Relaxed structures: Hf2ZrTiO8

Biaxial strain was applied to Hf2ZrTiO8 in the (001) plane. Positive strain is tensile. Indices refer to the conventional cell of the ordered crystal (C2/m). The atoms and the rest of the lattice relaxed, so that the only stress is the imposed one.

Hf2ZrTiO8 (C2/m), relaxed in HSE06 (VASP):
{"group": "C2/m", "cell": {"a": 9.49, "b": 6.315, "c": 4.778, "beta": 90.01}, "sites": [["Hf", "4f", 0.25, 0.25, 0.5], ["O", "4i", 0.148, 0.5, 0.6826], ["O", "4i", 0.1519, 0, 0.7084], ["O", "8j", 0.0961, 0.2354, 0.1895], ["Ti", "2a", 0, 0, 0], ["Zr", "2b", 0, 0.5, 0]]}

Hf2ZrTiO8 (C2/m), +0.5% biaxial strain in the (001) plane, relaxed in HSE06 (VASP):
{"group": "C2/m", "cell": {"a": 9.542, "b": 6.346, "c": 4.747, "beta": 90.01}, "sites": [["Hf", "4f", 0.25, 0.25, 0.5], ["O", "4i", 0.1492, 0.5, 0.3158], ["O", "4i", 0.1527, 0, 0.2901], ["O", "8j", 0.0951, 0.2356, 0.8088], ["Ti", "2a", 0, 0, 0], ["Zr", "2b", 0, 0.5, 0]]}

Hf2ZrTiO8 (C2/m), +0.5% biaxial strain in the (001) plane, relaxed in PBEsol (VASP):
{"group": "C2/m", "cell": {"a": 9.543, "b": 6.334, "c": 4.749, "beta": 90.04}, "sites": [["Hf", "4f", 0.25, 0.25, 0.5], ["O", "4i", 0.149, 0.5, 0.6848], ["O", "4i", 0.1524, 0, 0.7095], ["O", "8j", 0.0956, 0.2359, 0.1917], ["Ti", "2a", 0, 0, 0], ["Zr", "2b", 0, 0.5, 0]]}

Hf2ZrTiO8 (C2/m), +0.5% biaxial strain in the (001) plane, relaxed in r2SCAN (VASP):
{"group": "C2/m", "cell": {"a": 9.56, "b": 6.363, "c": 4.757, "beta": 90.01}, "sites": [["Hf", "4f", 0.25, 0.25, 0.5], ["O", "4i", 0.1493, 0.5, 0.6842], ["O", "4i", 0.1528, 0, 0.7096], ["O", "8j", 0.0956, 0.2359, 0.192], ["Ti", "2a", 0, 0, 0], ["Zr", "2b", 0, 0.5, 0]]}

Hf2ZrTiO8 (C2/m), +1% biaxial strain in the (001) plane, relaxed in HSE06 (VASP):
{"group": "C2/m", "cell": {"a": 9.59, "b": 6.377, "c": 4.718, "beta": 90.03}, "sites": [["Hf", "4f", 0.25, 0.25, 0.5], ["O", "4i", 0.15, 0.5, 0.315], ["O", "4i", 0.1532, 0, 0.2894], ["O", "8j", 0.0945, 0.2358, 0.8079], ["Ti", "2a", 0, 0, 0], ["Zr", "2b", 0, 0.5, 0]]}

Hf2ZrTiO8 (C2/m), +1% biaxial strain in the (001) plane, relaxed in PBEsol (VASP):
{"group": "C2/m", "cell": {"a": 9.59, "b": 6.365, "c": 4.719, "beta": 90.02}, "sites": [["Hf", "4f", 0.25, 0.25, 0.5], ["O", "4i", 0.15, 0.5, 0.6859], ["O", "4i", 0.1531, 0, 0.7106], ["O", "8j", 0.0947, 0.236, 0.1929], ["Ti", "2a", 0, 0, 0], ["Zr", "2b", 0, 0.5, 0]]}

Hf2ZrTiO8 (C2/m), +1% biaxial strain in the (001) plane, relaxed in r2SCAN (VASP):
{"group": "C2/m", "cell": {"a": 9.607, "b": 6.394, "c": 4.728, "beta": 90.01}, "sites": [["Hf", "4f", 0.25, 0.25, 0.5], ["O", "4i", 0.1502, 0.5, 0.3148], ["O", "4i", 0.1533, 0, 0.2895], ["O", "8j", 0.0949, 0.2361, 0.8069], ["Ti", "2a", 0, 0, 0], ["Zr", "2b", 0, 0.5, 0]]}

Hf2ZrTiO8 (C2/m), +1.5% biaxial strain in the (001) plane, relaxed in HSE06 (VASP):
{"group": "C2/m", "cell": {"a": 9.637, "b": 6.409, "c": 4.689, "beta": 90.05}, "sites": [["Hf", "4f", 0.25, 0.25, 0.5], ["O", "4i", 0.1507, 0.5, 0.3144], ["O", "4i", 0.1535, 0, 0.2888], ["O", "8j", 0.094, 0.2359, 0.8073], ["Ti", "2a", 0, 0, 0], ["Zr", "2b", 0, 0.5, 0]]}

Hf2ZrTiO8 (C2/m), +1.5% biaxial strain in the (001) plane, relaxed in PBEsol (VASP):
{"group": "C2/m", "cell": {"a": 9.638, "b": 6.397, "c": 4.69, "beta": 90.0}, "sites": [["Hf", "4f", 0.25, 0.25, 0.5], ["O", "4i", 0.1509, 0.5, 0.3131], ["O", "4i", 0.1536, 0, 0.2885], ["O", "8j", 0.0941, 0.2362, 0.8061], ["Ti", "2a", 0, 0, 0], ["Zr", "2b", 0, 0.5, 0]]}

Hf2ZrTiO8 (C2/m), +1.5% biaxial strain in the (001) plane, relaxed in r2SCAN (VASP):
{"group": "C2/m", "cell": {"a": 9.655, "b": 6.426, "c": 4.699, "beta": 90.03}, "sites": [["Hf", "4f", 0.25, 0.25, 0.5], ["O", "4i", 0.151, 0.5, 0.3141], ["O", "4i", 0.1537, 0, 0.2888], ["O", "8j", 0.0943, 0.2363, 0.8061], ["Ti", "2a", 0, 0, 0], ["Zr", "2b", 0, 0.5, 0]]}

Hf2ZrTiO8 (C2/m), +1.5% biaxial strain in the (001) plane, other dimensions held, relaxed in HSE06 (VASP):
{"group": "C2/m", "cell": {"a": 9.637, "b": 6.409, "c": 4.777, "beta": 90.03}, "sites": [["Hf", "4f", 0.25, 0.25, 0.5], ["O", "4i", 0.15, 0.5, 0.6846], ["O", "4i", 0.1533, 0, 0.7088], ["O", "8j", 0.0947, 0.2358, 0.191], ["Ti", "2a", 0, 0, 0], ["Zr", "2b", 0, 0.5, 0]]}

Hf2ZrTiO8 (C2/m), +1.5% biaxial strain in the (001) plane, other dimensions held, relaxed in PBEsol (VASP):
{"group": "C2/m", "cell": {"a": 9.638, "b": 6.397, "c": 4.779, "beta": 90.07}, "sites": [["Hf", "4f", 0.25, 0.25, 0.5], ["O", "4i", 0.1499, 0.5, 0.6852], ["O", "4i", 0.153, 0, 0.7083], ["O", "8j", 0.0951, 0.2361, 0.1915], ["Ti", "2a", 0, 0, 0], ["Zr", "2b", 0, 0.5, 0]]}

Hf2ZrTiO8 (C2/m), +1.5% biaxial strain in the (001) plane, other dimensions held, relaxed in r2SCAN (VASP):
{"group": "C2/m", "cell": {"a": 9.655, "b": 6.426, "c": 4.788, "beta": 90.04}, "sites": [["Hf", "4f", 0.25, 0.25, 0.5], ["O", "4i", 0.1502, 0.5, 0.6846], ["O", "4i", 0.1532, 0, 0.7085], ["O", "8j", 0.0951, 0.2362, 0.1918], ["Ti", "2a", 0, 0, 0], ["Zr", "2b", 0, 0.5, 0]]}
